Computed properties of Ti2MoIrSi4 (Pm)

The starting structure is that of TiSi (Pnma), with 1/4 of the Ti replaced by Ir and 1/4 of the Ti replaced by Mo in one ordered arrangement.

Method
PBE: plane-wave DFT, gave the structure
PET-MAD-S 1.6: machine-learned potential, relaxed for itself
r2SCAN: meta-GGA DFT, at the PBE geometry

Computing times, on virtual CPUs of a shared Intel Xeon (Granite Rapids) server
Method | k-points | One run
PBE | 8×10×6 | 4.7 min on 1 CPU
r2SCAN | 8×10×6 | 4.4 min on 1 CPU
PET-MAD-S 1.6 | n/a | under 1 s on 1 CPU
One run is the wall time to compute the 8-atom cell from scratch, at fixed geometry with those k-points, plus any analysis of its bands, orbitals and charges, which differs between methods.

The density of states is a broadened average over interpolated bands, and can be 20% or more from the value at the Fermi level itself. A review of the runs doubts the density of states, as the average over energy may be far from the value at the Fermi level itself, and can even change the other way.

Properties
Method | Formation energy (eV/atom) | Volume per atom (Å³) | Bulk modulus (GPa) | Density of states at E_F (states/eV per atom)
PBE | −0.510 | 14.45 | n/a | 0.55
PET-MAD-S 1.6 | −0.536 | 14.27 | 166 | n/a
r2SCAN | n/a | n/a | n/a | 0.46

It has no band gap in PBE, and the states at the Fermi level are mainly Ti d and Mo d.

Stability
At 0 K, PET-MAD-S 1.6 finds it unstable, with imaginary vibration in a supercell of 64 atoms (down to 108i cm⁻¹).

Structure
{"space_group": "Pm (No. 6)", "abc_angstrom": [4.841, 3.854, 6.199], "angles": [90, 91.63, 90], "sites": [["Si", "1b", 0.8553, 0.5, 0.5528], ["Si", "1a", 0.155, 0, 0.4744], ["Si", "1a", 0.3472, 0, 0.9421], ["Si", "1b", 0.644, 0.5, 0.0393], ["Ti", "1a", 0.6377, 0, 0.3176], ["Ti", "1b", 0.1293, 0.5, 0.1894], ["Mo", "1a", 0.852, 0, 0.8173], ["Ir", "1b", 0.3794, 0.5, 0.6671]]}